Relaxed structures: CdSnP2

Shear strain was applied to CdSnP2 between [110] and [001]. The strain is the decrease of the right angle between them, in hundredths of a radian. Only the atoms relaxed in the strained cells.

CdSnP2 (I-42d), +1.5% shear strain between [110] and [001], relaxed in HSE06 (our DFT code):
{"group": "Cc", "cell": {"a": 8.391, "b": 8.391, "c": 7.102, "beta": 125.35}, "sites": [["Cd", "4a", 0.3737, 0.3753, 0.5], ["P", "4a", 0.0057, 0.1295, 0.7506], ["P", "4a", 0.4961, 0.1205, 0.7494], ["Sn", "4a", 0.3745, 0.1253, 0.0001]]}

CdSnP2 (I-42d), +1.5% shear strain between [110] and [001], relaxed in PBEsol (our DFT code):
{"group": "Cc", "cell": {"a": 8.325, "b": 8.325, "c": 7.075, "beta": 125.18}, "sites": [["Cd", "4a", 0.3736, 0.3752, 0.5], ["P", "4a", 0.0032, 0.1269, 0.7506], ["P", "4a", 0.4987, 0.1231, 0.7494], ["Sn", "4a", 0.3745, 0.1253, 0.0001]]}

CdSnP2 (I-42d), +1.5% shear strain between [110] and [001], relaxed in r2SCAN (our DFT code):
{"group": "Cc", "cell": {"a": 8.391, "b": 8.39, "c": 7.107, "beta": 125.32}, "sites": [["Cd", "4a", 0.3737, 0.3752, 0.5], ["P", "4a", 0.005, 0.1288, 0.7506], ["P", "4a", 0.4968, 0.1212, 0.7494], ["Sn", "4a", 0.3745, 0.1253, 0.0001]]}

CdSnP2 (I-42d), +1.5% shear strain between [110] and [001], relaxed in r2SCAN+D3(BJ) (our DFT code):
{"group": "Cc", "cell": {"a": 8.348, "b": 8.348, "c": 7.071, "beta": 125.32}, "sites": [["Cd", "4a", 0.3736, 0.3753, 0.5], ["P", "4a", 0.0049, 0.1286, 0.7506], ["P", "4a", 0.4971, 0.1214, 0.7494], ["Sn", "4a", 0.3745, 0.1253, 0.0001]]}

CdSnP2 (I-42d), +1.5% shear strain between [110] and [001], relaxed in HISS (our DFT code):
{"group": "Cc", "cell": {"a": 8.341, "b": 8.341, "c": 7.059, "beta": 125.35}, "sites": [["Cd", "4a", 0.3737, 0.3753, 0.5], ["P", "4a", 0.0063, 0.1301, 0.7506], ["P", "4a", 0.4955, 0.12, 0.7494], ["Sn", "4a", 0.3745, 0.1253, 0]]}

CdSnP2 (I-42d), +3% shear strain between [110] and [001], relaxed in HSE06 (our DFT code):
{"group": "Cc", "cell": {"a": 8.392, "b": 8.391, "c": 7.051, "beta": 124.78}, "sites": [["Cd", "4a", 0.3724, 0.3755, 0.5], ["P", "4a", 0.0069, 0.1295, 0.7511], ["P", "4a", 0.4966, 0.1205, 0.7487], ["Sn", "4a", 0.374, 0.1256, 0.0002]]}

CdSnP2 (I-42d), +3% shear strain between [110] and [001], relaxed in PBEsol (our DFT code):
{"group": "Cc", "cell": {"a": 8.326, "b": 8.325, "c": 7.024, "beta": 124.61}, "sites": [["Cd", "4a", 0.3722, 0.3755, 0.4999], ["P", "4a", 0.0045, 0.1269, 0.7511], ["P", "4a", 0.4993, 0.1231, 0.7488], ["Sn", "4a", 0.374, 0.1256, 0.0002]]}

CdSnP2 (I-42d), +3% shear strain between [110] and [001], relaxed in r2SCAN (our DFT code):
{"group": "Cc", "cell": {"a": 8.391, "b": 8.39, "c": 7.056, "beta": 124.75}, "sites": [["Cd", "4a", 0.3723, 0.3755, 0.4999], ["P", "4a", 0.0063, 0.1288, 0.7511], ["P", "4a", 0.4974, 0.1212, 0.7487], ["Sn", "4a", 0.3741, 0.1256, 0.0002]]}

CdSnP2 (I-42d), +3% shear strain between [110] and [001], relaxed in r2SCAN+D3(BJ) (our DFT code):
{"group": "Cc", "cell": {"a": 8.349, "b": 8.348, "c": 7.02, "beta": 124.75}, "sites": [["Cd", "4a", 0.3721, 0.3756, 0.4999], ["P", "4a", 0.0062, 0.1285, 0.7512], ["P", "4a", 0.4976, 0.1215, 0.7487], ["Sn", "4a", 0.3741, 0.1257, 0.0002]]}

CdSnP2 (I-42d), +3% shear strain between [110] and [001], relaxed in HISS (our DFT code):
{"group": "Cc", "cell": {"a": 8.342, "b": 8.341, "c": 7.008, "beta": 124.78}, "sites": [["Cd", "4a", 0.3724, 0.3756, 0.5], ["P", "4a", 0.0075, 0.13, 0.7511], ["P", "4a", 0.4961, 0.12, 0.7488], ["Sn", "4a", 0.374, 0.1256, 0.0002]]}

CdSnP2 (I-42d), +4.5% shear strain between [110] and [001], relaxed in HSE06 (our DFT code):
{"group": "Cc", "cell": {"a": 8.393, "b": 8.391, "c": 7.0, "beta": 124.21}, "sites": [["Cd", "4a", 0.3711, 0.3758, 0.4999], ["P", "4a", 0.0082, 0.1294, 0.7516], ["P", "4a", 0.4972, 0.1206, 0.7481], ["Sn", "4a", 0.3736, 0.1259, 0.0004]]}

CdSnP2 (I-42d), +4.5% shear strain between [110] and [001], relaxed in PBEsol (our DFT code):
{"group": "Cc", "cell": {"a": 8.327, "b": 8.325, "c": 6.973, "beta": 124.04}, "sites": [["Cd", "4a", 0.3707, 0.3757, 0.4998], ["P", "4a", 0.0057, 0.1268, 0.7516], ["P", "4a", 0.4999, 0.1232, 0.7481], ["Sn", "4a", 0.3736, 0.1259, 0.0005]]}

CdSnP2 (I-42d), +4.5% shear strain between [110] and [001], relaxed in r2SCAN (our DFT code):
{"group": "Cc", "cell": {"a": 8.392, "b": 8.39, "c": 7.005, "beta": 124.18}, "sites": [["Cd", "4a", 0.3709, 0.3758, 0.4998], ["P", "4a", 0.0075, 0.1287, 0.7516], ["P", "4a", 0.4979, 0.1213, 0.7481], ["Sn", "4a", 0.3737, 0.126, 0.0005]]}

CdSnP2 (I-42d), +4.5% shear strain between [110] and [001], relaxed in r2SCAN+D3(BJ) (our DFT code):
{"group": "Cc", "cell": {"a": 8.35, "b": 8.348, "c": 6.969, "beta": 124.18}, "sites": [["Cd", "4a", 0.3707, 0.3759, 0.4998], ["P", "4a", 0.0075, 0.1285, 0.7517], ["P", "4a", 0.4982, 0.1216, 0.7479], ["Sn", "4a", 0.3737, 0.126, 0.0005]]}

CdSnP2 (I-42d), +4.5% shear strain between [110] and [001], relaxed in HISS (our DFT code):
{"group": "Cc", "cell": {"a": 8.343, "b": 8.341, "c": 6.958, "beta": 124.22}, "sites": [["Cd", "4a", 0.3711, 0.3759, 0.4999], ["P", "4a", 0.0087, 0.13, 0.7516], ["P", "4a", 0.4967, 0.1201, 0.7481], ["Sn", "4a", 0.3736, 0.1259, 0.0004]]}

CdSnP2 (I-42d), +4.5% shear strain between [110] and [001], relaxed in LDA (SIESTA):
{"group": "Cc", "cell": {"a": 8.283, "b": 8.281, "c": 6.955, "beta": 123.92}, "sites": [["Cd", "4a", 0.3708, 0.3758, 0.4998], ["P", "4a", 0.0011, 0.3755, 0.2481], ["P", "4a", 0.0045, 0.1257, 0.7515], ["Sn", "4a", 0.3736, 0.1258, 0.0005]]}
